TaVN (P31m)

TaVN was modelled from TaNbN (P31m; itself made from Ta2N by substitution) by replacing Nb by V.

Structure relaxed by r2SCAN in our DFT code. Relaxed separately: PBEsol (our DFT code).

Computing times, on virtual CPUs of a shared AMD EPYC server
Method | k-points | One run
r2SCAN (our DFT code) | 7×7×7 | 49 s on 1 CPU
PBEsol (our DFT code) | 7×7×7 | 22 s on 1 CPU
rSCAN (GPAW) | 7×7×7 | not given
r2SCAN-L (VASP) | 7×7×7 | not given
HSE06 (our DFT code) | 7×7×7 | 82 s on 6 CPUs
One run is the wall time to compute the 9-atom cell from scratch, at fixed geometry with those k-points, plus any analysis of its bands, orbitals and charges, which differs between methods.

The resistivity is only the part that phonons cause in a perfect, ordered crystal, by the Boltzmann equation with harmonic phonons and no thermal expansion. In tests, half of 74 compounds measured 1.1 to 2 times r2SCAN's value, or 1.2 to 2.1 times PBEsol's, in part from their defects. A quarter measured more, carbides often several times as much, and a few about a third less than was computed. Spin-orbit coupling is left out, and can matter with Ta: in tests with Ta, W, Re, Ir and Pt, leaving it out put the resistivity 4 to 36% low. The mean over directions is the inverse of the mean conductivity, and is near a polycrystal's value.

Formation energy (eV/atom): r2SCAN gives −1.017, PBEsol gives −1.044
Volume per atom (Å³): r2SCAN gives 11.86, PBEsol gives 11.68
Resistivity from phonons at 300 K (mean over directions), in μΩ cm: r2SCAN gives 39.3, PBEsol gives 32.0
Bulk modulus (GPa): PBEsol gives 291

It has no band gap in r2SCAN, and the states at the Fermi level are mainly V d and Ta d. It has none in HSE06 either.

At 0 K, r2SCAN finds no imaginary vibration in a supercell of 72 atoms.

data_TaVN
_symmetry_space_group_name_H-M 'P31m'
_symmetry_Int_Tables_number 157
_cell_length_a 5.102
_cell_length_b 5.102
_cell_length_c 4.736
_cell_angle_alpha 90
_cell_angle_beta 90
_cell_angle_gamma 120
loop_
_atom_site_label
_atom_site_fract_x
_atom_site_fract_y
_atom_site_fract_z
N1 0.3333 0.6667 0.4772
N2 0 0 0.0313
V1 0 0.664 0.2491
Ta1 0 0.3337 0.7556